Relaxed structures: Ta2TiSi3C6

One point defect at a time was put into Ta2TiSi3C6: Si vacancy (site 1 of 3); Ti-on-Ta antisite (site 1 of 2); Si-on-Ta antisite (site 2 of 2). The perfect cell has 36 atoms. Its lattice was held, and the atoms relaxed.

Ta2TiSi3C6 (P3m1), relaxed in r2SCAN+D3(BJ):
{"group": "P3m1", "cell": {"a": 3.197, "c": 16.176}, "sites": [["C", "1a", 0, 0, 0.2232], ["C", "1a", 0, 0, 0.5282], ["C", "1b", "1/3", "2/3", 0.3758], ["C", "1b", "1/3", "2/3", 0.8842], ["C", "1c", "2/3", "1/3", 0.0346], ["C", "1c", "2/3", "1/3", 0.7031], ["Si", "1a", 0, 0, 0.3418], ["Si", "1b", "1/3", "2/3", 0.0025], ["Si", "1b", "1/3", "2/3", 0.4959], ["Ta", "1c", "2/3", "1/3", 0.1691], ["Ta", "1c", "2/3", "1/3", 0.8293], ["Ti", "1a", 0, 0, 0.6587]]}

A neutral Si vacancy (site 1 of 3) in Ta2TiSi3C6 (P3m1), 36-atom cell, relaxed in r2SCAN:
{"group": "P31m", "cell": {"a": 5.558, "c": 16.232}, "sites": [["C", "1a", 0, 0, 0.4787], ["C", "1a", 0, 0, 0.7884], ["C", "2b", "1/3", "2/3", 0.4666], ["C", "2b", "1/3", "2/3", 0.778], ["C", "3c", 0, 0.3273, 0.2964], ["C", "3c", 0, 0.3341, 0.965], ["C", "3c", 0, 0.5902, 0.6175], ["C", "3c", 0, 0.6667, 0.116], ["Si", "2b", "1/3", "2/3", 0.6597], ["Si", "3c", 0, 0.6602, 0.5052], ["Si", "3c", 0, 0.6671, 0.9984], ["Ta", "3c", 0, 0.3324, 0.8308], ["Ta", "3c", 0, 0.334, 0.1712], ["Ti", "1a", 0, 0, 0.3464], ["Ti", "2b", "1/3", "2/3", 0.3402]]}

A neutral Si vacancy (site 1 of 3) in Ta2TiSi3C6 (P3m1), 36-atom cell, relaxed in PBEsol:
{"group": "P31m", "cell": {"a": 5.536, "c": 16.195}, "sites": [["C", "1a", 0, 0, 0.4781], ["C", "1a", 0, 0, 0.7871], ["C", "2b", "1/3", "2/3", 0.4664], ["C", "2b", "1/3", "2/3", 0.778], ["C", "3c", 0, 0.3273, 0.2968], ["C", "3c", 0, 0.3337, 0.9652], ["C", "3c", 0, 0.5927, 0.617], ["C", "3c", 0, 0.6661, 0.1161], ["Si", "2b", "1/3", "2/3", 0.6601], ["Si", "3c", 0, 0.661, 0.5044], ["Si", "3c", 0, 0.667, 0.9982], ["Ta", "3c", 0, 0.3324, 0.8314], ["Ta", "3c", 0, 0.3332, 0.1717], ["Ti", "1a", 0, 0, 0.3465], ["Ti", "2b", "1/3", "2/3", 0.3403]]}

A neutral Si vacancy (site 1 of 3) in Ta2TiSi3C6 (P3m1), 36-atom cell, relaxed in r2SCAN+D3(BJ):
{"group": "P31m", "cell": {"a": 5.538, "c": 16.176}, "sites": [["C", "1a", 0, 0, 0.4789], ["C", "1a", 0, 0, 0.7869], ["C", "2b", "1/3", "2/3", 0.4669], ["C", "2b", "1/3", "2/3", 0.7779], ["C", "3c", 0, 0.3272, 0.2966], ["C", "3c", 0, 0.334, 0.9649], ["C", "3c", 0, 0.5922, 0.6177], ["C", "3c", 0, 0.6667, 0.1157], ["Si", "2b", "1/3", "2/3", 0.6598], ["Si", "3c", 0, 0.6607, 0.5053], ["Si", "3c", 0, 0.6671, 0.9981], ["Ta", "3c", 0, 0.3318, 0.8307], ["Ta", "3c", 0, 0.334, 0.1712], ["Ti", "1a", 0, 0, 0.3467], ["Ti", "2b", "1/3", "2/3", 0.3404]]}

A neutral Ti-on-Ta antisite (site 1 of 2) in Ta2TiSi3C6 (P3m1), 36-atom cell, relaxed in r2SCAN:
{"group": "P31m", "cell": {"a": 5.558, "c": 16.232}, "sites": [["C", "1a", 0, 0, 0.2946], ["C", "1a", 0, 0, 0.9665], ["C", "2b", "1/3", "2/3", 0.295], ["C", "2b", "1/3", "2/3", 0.967], ["C", "3c", 0, 0.3319, 0.1174], ["C", "3c", 0, 0.3334, 0.6241], ["C", "3c", 0, 0.6664, 0.7775], ["C", "3c", 0, 0.6668, 0.4708], ["Si", "3c", 0, 0.3324, 0.9991], ["Si", "3c", 0, 0.3333, 0.504], ["Si", "3c", 0, 0.6666, 0.6589], ["Ta", "1a", 0, 0, 0.8315], ["Ta", "2b", "1/3", "2/3", 0.1685], ["Ta", "2b", "1/3", "2/3", 0.8318], ["Ti", "1a", 0, 0, 0.1686], ["Ti", "3c", 0, 0.6683, 0.3401]]}

A neutral Ti-on-Ta antisite (site 1 of 2) in Ta2TiSi3C6 (P3m1), 36-atom cell, relaxed in PBEsol:
{"group": "P31m", "cell": {"a": 5.536, "c": 16.195}, "sites": [["C", "1a", 0, 0, 0.2948], ["C", "1a", 0, 0, 0.966], ["C", "2b", "1/3", "2/3", 0.2958], ["C", "2b", "1/3", "2/3", 0.9667], ["C", "3c", 0, 0.3313, 0.1175], ["C", "3c", 0, 0.3334, 0.6238], ["C", "3c", 0, 0.6663, 0.7774], ["C", "3c", 0, 0.6668, 0.4707], ["Si", "3c", 0, 0.3323, 0.9992], ["Si", "3c", 0, 0.3333, 0.5034], ["Si", "3c", 0, 0.6667, 0.6582], ["Ta", "1a", 0, 0, 0.8317], ["Ta", "2b", "1/3", "2/3", 0.1694], ["Ta", "2b", "1/3", "2/3", 0.8321], ["Ti", "1a", 0, 0, 0.1695], ["Ti", "3c", 0, 0.6684, 0.3403]]}

A neutral Ti-on-Ta antisite (site 1 of 2) in Ta2TiSi3C6 (P3m1), 36-atom cell, relaxed in r2SCAN+D3(BJ):
{"group": "P31m", "cell": {"a": 5.538, "c": 16.176}, "sites": [["C", "1a", 0, 0, 0.2947], ["C", "1a", 0, 0, 0.9666], ["C", "2b", "1/3", "2/3", 0.2952], ["C", "2b", "1/3", "2/3", 0.9672], ["C", "3c", 0, 0.3316, 0.1173], ["C", "3c", 0, 0.3334, 0.624], ["C", "3c", 0, 0.6663, 0.7772], ["C", "3c", 0, 0.6668, 0.4709], ["Si", "3c", 0, 0.3323, 0.999], ["Si", "3c", 0, 0.3333, 0.504], ["Si", "3c", 0, 0.6666, 0.6587], ["Ta", "1a", 0, 0, 0.8316], ["Ta", "2b", "1/3", "2/3", 0.1686], ["Ta", "2b", "1/3", "2/3", 0.8319], ["Ti", "1a", 0, 0, 0.1687], ["Ti", "3c", 0, 0.6683, 0.3403]]}

A neutral Si-on-Ta antisite (site 2 of 2) in Ta2TiSi3C6 (P3m1), 36-atom cell, relaxed in r2SCAN:
{"group": "P31m", "cell": {"a": 5.558, "c": 16.232}, "sites": [["C", "1a", 0, 0, 0.2966], ["C", "1a", 0, 0, 0.951], ["C", "2b", "1/3", "2/3", 0.295], ["C", "2b", "1/3", "2/3", 0.961], ["C", "3c", 0, 0.3304, 0.1113], ["C", "3c", 0, 0.3353, 0.628], ["C", "3c", 0, 0.6669, 0.4735], ["C", "3c", 0, 0.6859, 0.7826], ["Si", "1a", 0, 0, 0.8287], ["Si", "3c", 0, 0.3303, 0.9955], ["Si", "3c", 0, 0.3338, 0.5066], ["Si", "3c", 0, 0.6704, 0.6626], ["Ta", "1a", 0, 0, 0.1699], ["Ta", "2b", "1/3", "2/3", 0.1689], ["Ta", "2b", "1/3", "2/3", 0.8311], ["Ti", "3c", 0, 0.6664, 0.341]]}

A neutral Si-on-Ta antisite (site 2 of 2) in Ta2TiSi3C6 (P3m1), 36-atom cell, relaxed in PBEsol:
{"group": "P31m", "cell": {"a": 5.536, "c": 16.195}, "sites": [["C", "1a", 0, 0, 0.2972], ["C", "1a", 0, 0, 0.951], ["C", "2b", "1/3", "2/3", 0.2954], ["C", "2b", "1/3", "2/3", 0.9613], ["C", "3c", 0, 0.3302, 0.1117], ["C", "3c", 0, 0.3353, 0.6276], ["C", "3c", 0, 0.6669, 0.4732], ["C", "3c", 0, 0.6853, 0.7821], ["Si", "1a", 0, 0, 0.8292], ["Si", "3c", 0, 0.3299, 0.9953], ["Si", "3c", 0, 0.3337, 0.5061], ["Si", "3c", 0, 0.6701, 0.6621], ["Ta", "1a", 0, 0, 0.1708], ["Ta", "2b", "1/3", "2/3", 0.1695], ["Ta", "2b", "1/3", "2/3", 0.8312], ["Ti", "3c", 0, 0.6663, 0.3416]]}

A neutral Si-on-Ta antisite (site 2 of 2) in Ta2TiSi3C6 (P3m1), 36-atom cell, relaxed in r2SCAN+D3(BJ):
{"group": "P31m", "cell": {"a": 5.538, "c": 16.176}, "sites": [["C", "1a", 0, 0, 0.2969], ["C", "1a", 0, 0, 0.9508], ["C", "2b", "1/3", "2/3", 0.2952], ["C", "2b", "1/3", "2/3", 0.961], ["C", "3c", 0, 0.3303, 0.1111], ["C", "3c", 0, 0.3353, 0.628], ["C", "3c", 0, 0.6669, 0.4737], ["C", "3c", 0, 0.6861, 0.7823], ["Si", "1a", 0, 0, 0.8286], ["Si", "3c", 0, 0.3302, 0.9953], ["Si", "3c", 0, 0.3338, 0.5066], ["Si", "3c", 0, 0.6704, 0.6624], ["Ta", "1a", 0, 0, 0.1701], ["Ta", "2b", "1/3", "2/3", 0.169], ["Ta", "2b", "1/3", "2/3", 0.831], ["Ti", "3c", 0, 0.6663, 0.3413]]}
